Crystal record: SrPd2P4 (I4/mmm)

The starting structure is a calculated one from the Alexandria database (agm002178155).

Method
Our DFT code relaxed the cell in r2SCAN, with our DFT code's soft PAW datasets, plane waves to 500 eV, Gaussian smearing of 0.1 eV. A copy was also relaxed with the hybrid HSE06 (our DFT code), PBEsol (our DFT code) and the machine-learned potential MACE-MPA-0.

Computing times, on virtual CPUs of a shared AMD EPYC server
Method | k-points | One run
r2SCAN (our DFT code) | 9×9×9 | 52 s on 1 CPU
r2SCAN (VASP) | 9×9×9 | not given
PBEsol (our DFT code) | 9×9×9 | 37 s on 1 CPU
r2SCAN+SOC (our DFT code) | 9×9×9 | 1.7 min on 1 CPU
OFR2 (VASP) | 9×9×9 | not given
HSE06 (our DFT code) | 7×7×7 | 28 s on 6 CPUs
MACE-MPA-0 | n/a | under 1 s on 1 CPU
PBEsol+DMFT (w2dynamics) | 8×8×8 | not given
One run is the wall time to compute the 7-atom cell from scratch, at fixed geometry with those k-points, plus any analysis of its bands, orbitals and charges, which differs between methods. DMFT's k-points and times are for primitive cells, which can have fewer atoms, and one run covers its bands and all the iterations of its loop.

The formation energy's elemental references include orthorhombic P. HSE06 tends to make a metal's bands too wide and its moments too large, so a GGA is often nearer to measurement. The density of states is a broadened average over interpolated bands, and can be 20% or more from the value at the Fermi level itself.

Structure
The crystal is tetragonal, I4/mmm (No. 139), with a = 6.927 Å, c = 5.656 Å. Its sites are P 8j (0, 0.222, 1/2); Sr 2a (0, 0, 0); Pd 4d (0, 1/2, 1/4).

Stability
At 0 K, PBEsol finds no imaginary vibration at the zone centre, though MACE-MPA-0 finds it unstable, with imaginary vibration at the zone centre (down to 79i cm⁻¹).

Properties
Property | r2SCAN | HSE06 | PBEsol | MACE-MPA-0
Formation energy (eV/atom) | −0.707 | −0.742 | −0.684 | −0.631
Volume per atom (Å³) | 19.38 | 19.29 | 18.97 | 20.04
Bulk modulus (GPa) | 99 | 99 | 105 | 78
Density of states within 0.4 eV of E_F (states/eV per atom) | 0.21 | 0.12 | 0.23 | n/a
Shear modulus (GPa) | 38 | 41 | 36 | 20
Debye temperature from elasticity (K) | 335 | 349 | 325 | 244

It has no band gap in r2SCAN, and the states at the Fermi level are mainly P p and Pd d. It has none in HSE06 either. Dynamical mean-field theory (PBEsol+DMFT in w2dynamics; U = 5.1 eV and J = 0.7 eV on Pd d; a static U of 2 eV on P p) describes the paramagnet at 600 K. Such results depend on U and J, and some true Mott insulators stay metals. The paramagnet is a Fermi liquid. It has a mass enhancement of 1.0 and no large unscreened d moment.